Relaxed structures: CaCdPb

Films of CaCdPb with (10-10) faces were cut to different thicknesses. Each has the bulk's composition, and bare surfaces. Indices refer to the conventional cell of the ordered crystal (P-62m). The in-plane lattice was held at the bulk's, and all atoms relaxed.

CaCdPb (P-62m), relaxed in r2SCAN (VASP):
{"group": "P-62m", "cell": {"a": 7.799, "c": 4.75}, "sites": [["Ca", "3g", 0, 0.5746, 0.5], ["Cd", "3f", 0, 0.2508, 0], ["Pb", "1b", 0, 0, 0.5], ["Pb", "2c", "1/3", "2/3", 0]]}

The (10-10) surface of CaCdPb (P-62m), 6.7 Å film, relaxed in r2SCAN (VASP):
9
Lattice="4.7497 0 0 0 7.7994 0 0 0 18.7167" pbc="T T F"
Ca 2.375 2.149 6.659
Pb 0 0.054 6.802
Cd 0 5.071 7.745
Cd 0 1.725 9.358
Pb 2.375 3.833 9.358
Ca 2.375 7.191 9.358
Cd 0 5.071 10.972
Pb 0 0.054 11.915
Ca 2.375 2.149 12.058

The (10-10) surface of CaCdPb (P-62m), 6.7 Å film, relaxed in PBEsol (GPAW):
9
Lattice="4.7228 0 0 0 7.6802 0 0 0 18.7167" pbc="T T F"
Ca 2.361 2.14 6.67
Pb 0 0.044 6.831
Cd 0 4.973 7.786
Cd 0 1.718 9.358
Pb 2.361 3.759 9.358
Ca 2.361 7.09 9.358
Cd 0 4.973 10.93
Pb 0 0.044 11.885
Ca 2.361 2.14 12.047

The (10-10) surface of CaCdPb (P-62m), 13.3 Å film, relaxed in r2SCAN (VASP):
18
Lattice="4.7497 0 0 0 7.7994 0 0 0 25.3852" pbc="T T F"
Ca 2.375 2.158 6.614
Pb 0 0.063 6.796
Cd 0 5.095 7.774
Cd 0 1.852 9.205
Pb 2.375 3.871 9.301
Ca 2.375 7.216 9.257
Cd 0 4.837 11.027
Pb 0 7.787 11.562
Ca 2.375 2.218 12.18
Ca 2.375 6.117 13.205
Pb 0 3.888 13.823
Cd 0 0.938 14.359
Ca 2.375 3.316 16.129
Pb 2.375 7.771 16.085
Cd 0 5.752 16.18
Cd 0 1.195 17.611
Pb 0 3.963 18.589
Ca 2.375 6.057 18.771

The (10-10) surface of CaCdPb (P-62m), 13.3 Å film, relaxed in PBEsol (GPAW):
18
Lattice="4.7228 0 0 0 7.6802 0 0 0 25.3852" pbc="T T F"
Ca 2.361 2.21 6.69
Pb 0 0.063 6.848
Cd 0 4.951 7.783
Cd 0 1.859 9.231
Ca 2.361 7.122 9.264
Pb 2.361 3.824 9.41
Cd 0 4.728 11.057
Pb 0 7.657 11.547
Ca 2.361 2.147 12.237
Ca 2.361 5.987 13.148
Pb 0 3.817 13.838
Cd 0 0.888 14.328
Pb 2.361 7.664 15.975
Ca 2.361 3.282 16.122
Cd 0 5.7 16.154
Cd 0 1.111 17.602
Pb 0 3.903 18.537
Ca 2.361 6.05 18.695

The (10-10) surface of CaCdPb (P-62m), 20.0 Å film, relaxed in r2SCAN (VASP):
27
Lattice="4.7497 0 0 0 7.7994 0 0 0 32.0537" pbc="T T F"
Ca 2.375 2.209 6.57
Pb 0 0.081 6.745
Cd 0 5.056 7.636
Cd 0 1.874 9.154
Ca 2.375 7.218 9.199
Pb 2.375 3.891 9.279
Cd 0 4.847 10.965
Pb 0 7.789 11.496
Ca 2.375 2.205 12.131
Ca 2.375 6.135 13.138
Pb 0 3.881 13.767
Cd 0 0.937 14.3
Ca 2.375 3.318 16.027
Cd 0 5.832 16.027
Pb 2.375 7.795 16.027
Cd 0 0.937 17.753
Pb 0 3.881 18.286
Ca 2.375 6.135 18.915
Ca 2.375 2.205 19.922
Pb 0 7.789 20.558
Cd 0 4.847 21.088
Pb 2.375 3.891 22.775
Cd 0 1.874 22.899
Ca 2.375 7.218 22.854
Cd 0 5.056 24.418
Pb 0 0.081 25.309
Ca 2.375 2.209 25.484

The (10-10) surface of CaCdPb (P-62m), 20.0 Å film, relaxed in PBEsol (GPAW):
27
Lattice="4.7228 0 0 0 7.6802 0 0 0 32.0537" pbc="T T F"
Ca 2.361 2.225 6.691
Pb 0 0.081 6.855
Cd 0 4.96 7.765
Cd 0 1.872 9.239
Ca 2.361 7.13 9.276
Pb 2.361 3.835 9.402
Cd 0 4.756 11.036
Pb 0 7.668 11.547
Ca 2.361 2.15 12.213
Ca 2.361 6.021 13.153
Pb 0 3.811 13.808
Cd 0 0.897 14.338
Ca 2.361 3.283 16.027
Cd 0 5.76 16.027
Pb 2.361 7.672 16.027
Cd 0 0.897 17.716
Pb 0 3.811 18.246
Ca 2.361 6.021 18.901
Ca 2.361 2.15 19.84
Pb 0 7.668 20.507
Cd 0 4.756 21.018
Pb 2.361 3.835 22.652
Cd 0 1.872 22.815
Ca 2.361 7.13 22.777
Cd 0 4.96 24.289
Pb 0 0.081 25.199
Ca 2.361 2.225 25.362
